Relaxed structures: Sr2Cu3O5

Biaxial strain was applied to Sr2Cu3O5 in the (001) plane. Positive strain is tensile. The atoms and the rest of the lattice relaxed, so that the only stress is the imposed one.

Sr2Cu3O5 (Immm), -0.75% biaxial strain in the (001) plane, relaxed in r2SCAN (VASP):
{"group": "Immm", "cell": {"a": 3.402, "b": 3.888, "c": 18.631}, "sites": [["Cu", "2a", 0, 0, 0], ["Cu", "4i", 0, 0, 0.2118], ["O", "2d", 0, 0.5, 0], ["O", "4i", 0, 0, 0.1037], ["O", "4j", 0, 0.5, 0.2181], ["Sr", "4i", 0, 0, 0.3939]]}

Sr2Cu3O5 (Immm), -0.75% biaxial strain in the (001) plane, relaxed in PBEsol (VASP):
{"group": "Immm", "cell": {"a": 3.385, "b": 3.883, "c": 18.482}, "sites": [["Cu", "2a", 0, 0, 0], ["Cu", "4i", 0, 0, 0.2121], ["O", "2d", 0, 0.5, 0], ["O", "4i", 0, 0, 0.1038], ["O", "4j", 0, 0.5, 0.2193], ["Sr", "4i", 0, 0, 0.394]]}

Sr2Cu3O5 (Immm), -1.5% biaxial strain in the (001) plane, relaxed in r2SCAN (VASP):
{"group": "Immm", "cell": {"a": 3.377, "b": 3.858, "c": 18.762}, "sites": [["Cu", "2a", 0, 0, 0], ["Cu", "4i", 0, 0, 0.211], ["O", "2d", 0, 0.5, 0], ["O", "4i", 0, 0, 0.1036], ["O", "4j", 0, 0.5, 0.2174], ["Sr", "4i", 0, 0, 0.3941]]}

Sr2Cu3O5 (Immm), -1.5% biaxial strain in the (001) plane, relaxed in PBEsol (VASP):
{"group": "Immm", "cell": {"a": 3.359, "b": 3.853, "c": 18.616}, "sites": [["Cu", "2a", 0, 0, 0], ["Cu", "4i", 0, 0, 0.2113], ["O", "2d", 0, 0.5, 0], ["O", "4i", 0, 0, 0.1037], ["O", "4j", 0, 0.5, 0.2185], ["Sr", "4i", 0, 0, 0.3942]]}

Sr2Cu3O5 (Immm), -2.25% biaxial strain in the (001) plane, relaxed in r2SCAN (VASP):
{"group": "Immm", "cell": {"a": 3.351, "b": 3.829, "c": 18.888}, "sites": [["Cu", "2a", 0, 0, 0], ["Cu", "4i", 0, 0, 0.2105], ["O", "2d", 0, 0.5, 0], ["O", "4i", 0, 0, 0.1035], ["O", "4j", 0, 0.5, 0.2169], ["Sr", "4i", 0, 0, 0.3943]]}

Sr2Cu3O5 (Immm), -2.25% biaxial strain in the (001) plane, relaxed in PBEsol (VASP):
{"group": "Immm", "cell": {"a": 3.334, "b": 3.824, "c": 18.747}, "sites": [["Cu", "2a", 0, 0, 0], ["Cu", "4i", 0, 0, 0.2106], ["O", "2d", 0, 0.5, 0], ["O", "4i", 0, 0, 0.1035], ["O", "4j", 0, 0.5, 0.2179], ["Sr", "4i", 0, 0, 0.3944]]}

Sr2Cu3O5 (Immm), -2.25% biaxial strain in the (001) plane, other dimensions held, relaxed in r2SCAN (VASP):
{"group": "Immm", "cell": {"a": 3.351, "b": 3.829, "c": 18.507}, "sites": [["Cu", "2a", 0, 0, 0], ["Cu", "4i", 0, 0, 0.2113], ["O", "2d", 0, 0.5, 0], ["O", "4i", 0, 0, 0.1038], ["O", "4j", 0, 0.5, 0.2173], ["Sr", "4i", 0, 0, 0.3938]]}

Sr2Cu3O5 (Immm), -2.25% biaxial strain in the (001) plane, other dimensions held, relaxed in PBEsol (VASP):
{"group": "Immm", "cell": {"a": 3.334, "b": 3.824, "c": 18.356}, "sites": [["Cu", "2a", 0, 0, 0], ["Cu", "4i", 0, 0, 0.2115], ["O", "2d", 0, 0.5, 0], ["O", "4i", 0, 0, 0.1039], ["O", "4j", 0, 0.5, 0.2183], ["Sr", "4i", 0, 0, 0.3938]]}
